Relaxed structures: RbF2

A uniaxial stress strained RbF2 along [100]. Positive strain is tensile. The atoms and the rest of the lattice relaxed, so that the only stress is the imposed one.

RbF2 (I4/mmm), relaxed in AM05 (Quantum ESPRESSO):
{"group": "I4/mmm", "cell": {"a": 3.99, "c": 7.471}, "sites": [["F", "4e", 0, 0, 0.3691], ["Rb", "2a", 0, 0, 0]]}

RbF2 (I4/mmm), relaxed in MS-PBEl (VASP):
{"group": "I4/mmm", "cell": {"a": 4.049, "c": 7.861}, "sites": [["F", "4e", 0, 0, 0.3729], ["Rb", "2a", 0, 0, 0]]}

RbF2 (I4/mmm), relaxed in r2SCAN+D4 (our DFT code):
{"group": "I4/mmm", "cell": {"a": 3.883, "c": 7.35}, "sites": [["F", "4e", 0, 0, 0.3661], ["Rb", "2a", 0, 0, 0]]}

RbF2 (I4/mmm), +1% uniaxial strain along [100], relaxed in r2SCAN (our DFT code):
{"group": "Immm", "cell": {"a": 3.874, "b": 3.932, "c": 7.389}, "sites": [["F", "4i", 0, 0, 0.3668], ["Rb", "2a", 0, 0, 0]]}

RbF2 (I4/mmm), +1% uniaxial strain along [100], relaxed in PBEsol (our DFT code):
{"group": "Immm", "cell": {"a": 3.893, "b": 3.95, "c": 7.253}, "sites": [["F", "4i", 0, 0, 0.3656], ["Rb", "2a", 0, 0, 0]]}

RbF2 (I4/mmm), +1% uniaxial strain along [100], relaxed in MS-PBEl (VASP):
{"group": "Immm", "cell": {"a": 4.038, "b": 4.087, "c": 7.844}, "sites": [["F", "4i", 0, 0, 0.3727], ["Rb", "2a", 0, 0, 0]]}

RbF2 (I4/mmm), +1% uniaxial strain along [100], relaxed in r2SCAN+D4 (our DFT code):
{"group": "Immm", "cell": {"a": 3.861, "b": 3.921, "c": 7.343}, "sites": [["F", "4i", 0, 0, 0.366], ["Rb", "2a", 0, 0, 0]]}

RbF2 (I4/mmm), +1% uniaxial strain along [100], relaxed in HSE06 (our DFT code):
{"group": "Immm", "cell": {"a": 3.956, "b": 4.008, "c": 7.462}, "sites": [["F", "4i", 0, 0, 0.3697], ["Rb", "2a", 0, 0, 0]]}

RbF2 (I4/mmm), +1% uniaxial strain along [100], relaxed in AM05 (SIESTA):
{"group": "Immm", "cell": {"a": 3.936, "b": 3.996, "c": 7.437}, "sites": [["F", "4i", 0, 0, 0.3683], ["Rb", "2a", 0, 0, 0]]}

RbF2 (I4/mmm), +2% uniaxial strain along [100], relaxed in r2SCAN (our DFT code):
{"group": "Immm", "cell": {"a": 3.854, "b": 3.971, "c": 7.383}, "sites": [["F", "4i", 0, 0, 0.3668], ["Rb", "2a", 0, 0, 0]]}

RbF2 (I4/mmm), +2% uniaxial strain along [100], relaxed in PBEsol (our DFT code):
{"group": "Immm", "cell": {"a": 3.876, "b": 3.989, "c": 7.244}, "sites": [["F", "4i", 0, 0, 0.3655], ["Rb", "2a", 0, 0, 0]]}

RbF2 (I4/mmm), +2% uniaxial strain along [100], relaxed in MS-PBEl (VASP):
{"group": "Immm", "cell": {"a": 4.023, "b": 4.128, "c": 7.841}, "sites": [["F", "4i", 0, 0, 0.3727], ["Rb", "2a", 0, 0, 0]]}

RbF2 (I4/mmm), +2% uniaxial strain along [100], relaxed in r2SCAN+D4 (our DFT code):
{"group": "Immm", "cell": {"a": 3.841, "b": 3.96, "c": 7.336}, "sites": [["F", "4i", 0, 0, 0.3659], ["Rb", "2a", 0, 0, 0]]}

RbF2 (I4/mmm), +2% uniaxial strain along [100], relaxed in HSE06 (our DFT code):
{"group": "Immm", "cell": {"a": 3.94, "b": 4.048, "c": 7.458}, "sites": [["F", "4i", 0, 0, 0.3697], ["Rb", "2a", 0, 0, 0]]}

RbF2 (I4/mmm), +2% uniaxial strain along [100], relaxed in AM05 (SIESTA):
{"group": "Immm", "cell": {"a": 3.916, "b": 4.036, "c": 7.427}, "sites": [["F", "4i", 0, 0, 0.3682], ["Rb", "2a", 0, 0, 0]]}

RbF2 (I4/mmm), +3% uniaxial strain along [100], relaxed in r2SCAN (our DFT code):
{"group": "Immm", "cell": {"a": 3.834, "b": 4.01, "c": 7.375}, "sites": [["F", "4i", 0, 0, 0.3667], ["Rb", "2a", 0, 0, 0]]}

RbF2 (I4/mmm), +3% uniaxial strain along [100], relaxed in PBEsol (our DFT code):
{"group": "Immm", "cell": {"a": 3.859, "b": 4.028, "c": 7.235}, "sites": [["F", "4i", 0, 0, 0.3654], ["Rb", "2a", 0, 0, 0]]}

RbF2 (I4/mmm), +3% uniaxial strain along [100], relaxed in AM05 (Quantum ESPRESSO):
{"group": "Immm", "cell": {"a": 3.949, "b": 4.108, "c": 7.445}, "sites": [["F", "4i", 0, 0, 0.3688], ["Rb", "2a", 0, 0, 0]]}

RbF2 (I4/mmm), +3% uniaxial strain along [100], relaxed in MS-PBEl (VASP):
{"group": "Immm", "cell": {"a": 4.009, "b": 4.168, "c": 7.83}, "sites": [["F", "4i", 0, 0, 0.3725], ["Rb", "2a", 0, 0, 0]]}

RbF2 (I4/mmm), +3% uniaxial strain along [100], relaxed in r2SCAN+D4 (our DFT code):
{"group": "Immm", "cell": {"a": 3.82, "b": 3.999, "c": 7.328}, "sites": [["F", "4i", 0, 0, 0.3658], ["Rb", "2a", 0, 0, 0]]}

RbF2 (I4/mmm), +3% uniaxial strain along [100], relaxed in HSE06 (our DFT code):
{"group": "Immm", "cell": {"a": 3.925, "b": 4.087, "c": 7.447}, "sites": [["F", "4i", 0, 0, 0.3695], ["Rb", "2a", 0, 0, 0]]}

RbF2 (I4/mmm), +3% uniaxial strain along [100], other dimensions held, relaxed in r2SCAN (our DFT code):
{"group": "Immm", "cell": {"a": 3.893, "b": 4.01, "c": 7.401}, "sites": [["F", "4i", 0, 0, 0.3671], ["Rb", "2a", 0, 0, 0]]}

RbF2 (I4/mmm), +3% uniaxial strain along [100], other dimensions held, relaxed in PBEsol (our DFT code):
{"group": "Immm", "cell": {"a": 3.911, "b": 4.028, "c": 7.259}, "sites": [["F", "4i", 0, 0, 0.3657], ["Rb", "2a", 0, 0, 0]]}

RbF2 (I4/mmm), +3% uniaxial strain along [100], other dimensions held, relaxed in MS-PBEl (VASP):
{"group": "Immm", "cell": {"a": 4.047, "b": 4.168, "c": 7.886}, "sites": [["F", "4i", 0, 0, 0.3733], ["Rb", "2a", 0, 0, 0]]}

RbF2 (I4/mmm), +3% uniaxial strain along [100], other dimensions held, relaxed in r2SCAN+D4 (our DFT code):
{"group": "Immm", "cell": {"a": 3.882, "b": 3.999, "c": 7.35}, "sites": [["F", "4i", 0, 0, 0.3663], ["Rb", "2a", 0, 0, 0]]}

RbF2 (I4/mmm), +3% uniaxial strain along [100], other dimensions held, relaxed in HSE06 (our DFT code):
{"group": "Immm", "cell": {"a": 3.968, "b": 4.087, "c": 7.484}, "sites": [["F", "4i", 0, 0, 0.3701], ["Rb", "2a", 0, 0, 0]]}

RbF2 (I4/mmm), +3% uniaxial strain along [100], other dimensions held, relaxed in AM05 (SIESTA):
{"group": "Immm", "cell": {"a": 3.957, "b": 4.076, "c": 7.459}, "sites": [["F", "4i", 0, 0, 0.3688], ["Rb", "2a", 0, 0, 0]]}
